Relaxed structures: Ga2Te5

In Ga2Te5, one Ga atom in 8 was replaced by Cr or Pd. All runs used one cell of 28 atoms, in which the atoms and the lattice relaxed.

Cr substituting for Ga in Ga2Te5 (I4/m), 1 in 8, spin-polarized, relaxed in r2SCAN:
{"group": "I-4", "cell": {"a": 11.472, "c": 13.991}, "sites": [["Cr", "2a", 0, 0, 0], ["Ga", "2b", 0, 0, 0.5], ["Ga", "2c", 0, 0.5, 0.25], ["Ga", "2d", 0, 0.5, 0.75], ["Ga", "4e", 0, 0, 0.2545], ["Ga", "4f", 0, 0.5, 0], ["Te", "8g", 0.0034, 0.6744, 0.8748], ["Te", "8g", 0.0036, 0.1706, 0.1298], ["Te", "8g", 0.0038, 0.1761, 0.6226], ["Te", "8g", 0.0042, 0.6738, 0.3753], ["Te", "8g", 0.249, 0.2508, 0.8755]]}

Cr substituting for Ga in Ga2Te5 (I4/m), 1 in 8, spin-polarized, relaxed in PBEsol:
{"group": "I-4", "cell": {"a": 11.069, "c": 13.754}, "sites": [["Cr", "2a", 0, 0, 0], ["Ga", "2b", 0, 0, 0.5], ["Ga", "2c", 0, 0.5, 0.25], ["Ga", "2d", 0, 0.5, 0.75], ["Ga", "4e", 0, 0, 0.2543], ["Ga", "4f", 0, 0.5, 0.5002], ["Te", "8g", 0.0124, 0.6826, 0.8748], ["Te", "8g", 0.0125, 0.1766, 0.1274], ["Te", "8g", 0.0133, 0.1842, 0.6227], ["Te", "8g", 0.0143, 0.6816, 0.3753], ["Te", "8g", 0.2493, 0.2504, 0.8764]]}

Cr substituting for Ga in Ga2Te5 (I4/m), 1 in 8, spin-polarized, relaxed in r2SCAN+rVV10:
{"group": "I-4", "cell": {"a": 11.255, "c": 13.874}, "sites": [["Cr", "2a", 0, 0, 0], ["Ga", "2b", 0, 0, 0.5], ["Ga", "2c", 0, 0.5, 0.25], ["Ga", "2d", 0, 0.5, 0.75], ["Ga", "4e", 0, 0, 0.254], ["Ga", "4f", 0, 0.5, 0.5001], ["Te", "8g", 0.0087, 0.678, 0.8748], ["Te", "8g", 0.0092, 0.1746, 0.1295], ["Te", "8g", 0.0094, 0.1794, 0.6229], ["Te", "8g", 0.0102, 0.6772, 0.3753], ["Te", "8g", 0.2492, 0.2505, 0.8757]]}

Pd substituting for Ga in Ga2Te5 (I4/m), 1 in 8, relaxed in r2SCAN:
{"group": "I-4", "cell": {"a": 11.392, "c": 14.103}, "sites": [["Ga", "2b", 0, 0, 0.5], ["Ga", "2c", 0, 0.5, 0.25], ["Ga", "2d", 0, 0.5, 0.75], ["Ga", "4e", 0, 0, 0.2615], ["Ga", "4f", 0, 0.5, 0.0001], ["Pd", "2a", 0, 0, 0], ["Te", "8g", 0.0033, 0.1643, 0.1305], ["Te", "8g", 0.0057, 0.6739, 0.3747], ["Te", "8g", 0.0067, 0.6753, 0.8745], ["Te", "8g", 0.0069, 0.1783, 0.6199], ["Te", "8g", 0.2445, 0.2473, 0.8754]]}

Pd substituting for Ga in Ga2Te5 (I4/m), 1 in 8, relaxed in PBEsol:
{"group": "I-4", "cell": {"a": 10.97, "c": 13.874}, "sites": [["Ga", "2b", 0, 0, 0.5], ["Ga", "2c", 0, 0.5, 0.25], ["Ga", "2d", 0, 0.5, 0.75], ["Ga", "4e", 0, 0, 0.2605], ["Ga", "4f", 0, 0.5, 0.5009], ["Pd", "2a", 0, 0, 0], ["Te", "8g", 0.0143, 0.1726, 0.1293], ["Te", "8g", 0.0146, 0.6839, 0.8741], ["Te", "8g", 0.0161, 0.1866, 0.62], ["Te", "8g", 0.0188, 0.6813, 0.3747], ["Te", "8g", 0.2463, 0.7527, 0.1234]]}

Pd substituting for Ga in Ga2Te5 (I4/m), 1 in 8, relaxed in r2SCAN+rVV10:
{"group": "I-4", "cell": {"a": 11.171, "c": 13.975}, "sites": [["Ga", "2b", 0, 0, 0.5], ["Ga", "2c", 0, 0.5, 0.25], ["Ga", "2d", 0, 0.5, 0.75], ["Ga", "4e", 0, 0, 0.2605], ["Ga", "4f", 0, 0.5, 0.5002], ["Pd", "2a", 0, 0, 0], ["Te", "8g", 0.0097, 0.1689, 0.1302], ["Te", "8g", 0.0113, 0.6791, 0.8744], ["Te", "8g", 0.012, 0.1817, 0.6202], ["Te", "8g", 0.013, 0.6772, 0.3747], ["Te", "8g", 0.2455, 0.2467, 0.8758]]}
